Relaxed structures: LiAgF2

In LiAgF2, every F atom was replaced by H or Cl. Each began in the structure of LiAgF2, and the atoms and the lattice relaxed within its symmetry.

LiAgH2 (R-3m), relaxed in PBEsol (VASP):
{"group": "R-3m", "cell": {"a": 3.054, "c": 15.031}, "sites": [["Ag", "3a", 0, 0, 0], ["H", "6c", 0, 0, 0.1121], ["Li", "3b", 0, 0, 0.5]]}

LiAgCl2 (R-3m), relaxed in PBEsol (VASP):
{"group": "R-3m", "cell": {"a": 3.663, "c": 21.922}, "sites": [["Ag", "3a", 0, 0, 0], ["Cl", "6c", 0, 0, 0.1052], ["Li", "3b", 0, 0, 0.5]]}
